Relaxed structures: YScO3

The crystal structure of YScO3 was changed from P3m1 to Pnma or Pm-3m. The composition was held, and the atoms and the lattice relaxed within each structure's symmetry.

YScO3 (Pm-3m), unstable to distortion according to a learned potential, relaxed in PBE (VASP):
{"group": "Pm-3m", "cell": {"a": 4.018}, "sites": [["O", "3c", 0, 0.5, 0.5], ["Sc", "1b", 0.5, 0.5, 0.5], ["Y", "1a", 0, 0, 0]]}
